Relaxed structures: AuCuSn2

A uniaxial stress strained AuCuSn2 along [0001]. Positive strain is tensile. The atoms and the rest of the lattice relaxed, so that the only stress is the imposed one.

AuCuSn2 (P-3m1), -1.2% uniaxial strain along [0001], relaxed in PBEsol:
{"group": "P-3m1", "cell": {"a": 4.246, "c": 5.17}, "sites": [["Au", "1a", 0, 0, 0], ["Cu", "1b", 0, 0, 0.5], ["Sn", "2d", "1/3", "2/3", 0.2719]]}

AuCuSn2 (P-3m1), -2.4% uniaxial strain along [0001], relaxed in PBEsol:
{"group": "P-3m1", "cell": {"a": 4.261, "c": 5.107}, "sites": [["Au", "1a", 0, 0, 0], ["Cu", "1b", 0, 0, 0.5], ["Sn", "2d", "1/3", "2/3", 0.2714]]}

AuCuSn2 (P-3m1), -3.6% uniaxial strain along [0001], relaxed in PBEsol:
{"group": "P-3m1", "cell": {"a": 4.276, "c": 5.044}, "sites": [["Au", "1a", 0, 0, 0], ["Cu", "1b", 0, 0, 0.5], ["Sn", "2d", "1/3", "2/3", 0.2709]]}

AuCuSn2 (P-3m1), -3.6% uniaxial strain along [0001], other dimensions held, relaxed in PBEsol:
{"group": "P-3m1", "cell": {"a": 4.232, "c": 5.044}, "sites": [["Au", "1a", 0, 0, 0], ["Cu", "1b", 0, 0, 0.5], ["Sn", "2d", "1/3", "2/3", 0.2718]]}
